Ni2AuAg (Pmm2)

The starting structure is that of PtAu (P-6m2), with Pt replaced by Ni and half of the Au replaced by Ag in one ordered arrangement.

The geometry is from PBEsol (VASP, 450 eV cutoff) under symmetry constraints. Values from the machine-learned potential MACE-MPA-0 follow a separate relaxation.

Computing times, on virtual CPUs of a shared server
Method | k-points | One run
PBEsol (VASP) | 14×9×8 | 3 min on 4 CPUs
MACE-MPA-0 | n/a | under 1 s on 1 CPU
One run is the wall time to compute the 4-atom cell from scratch, at fixed geometry with those k-points, plus any analysis of its bands, orbitals and charges, which differs between methods.

The density of states is a broadened average over interpolated bands, and can be 20% or more from the value at the Fermi level itself. The Fermi velocity is from interpolated bands, which at times puts it 10 to 20% too low. The spins were started parallel, and another order may lie lower. The k-mesh alone can make changes of about 3% in the density of states, so its trend here is hardly resolved.

{"space_group": "Pmm2 (No. 25)", "abc_angstrom": [2.716, 4.32, 4.706], "angles": [90, 90, 90], "sites": [["Ni", "1a", 0, 0, 0.3403], ["Ni", "1c", 0.5, 0, 0.8266], ["Ag", "1b", 0, 0.5, 0.0004], ["Au", "1d", 0.5, 0.5, 0.4994]]}

Formation energy (eV/atom): PBEsol gives 0.233, MACE-MPA-0 gives 0.237
Spin moment per atom (μB): PBEsol gives 0.16
Volume per atom (Å³): PBEsol gives 13.81, MACE-MPA-0 gives 14.66
Bulk modulus (GPa): MACE-MPA-0 gives 130
Density of states at E_F (states/eV per atom): PBEsol gives 1.17
Mean Fermi velocity (10⁵ m/s): PBEsol gives 2.4

It has no band gap in PBEsol, and the states at the Fermi level are mainly Ni d.

At 0 K, MACE-MPA-0 finds it unstable, with imaginary vibration in a supercell of 64 atoms (down to 39i cm⁻¹). In PBEsol it is unstable against its elements.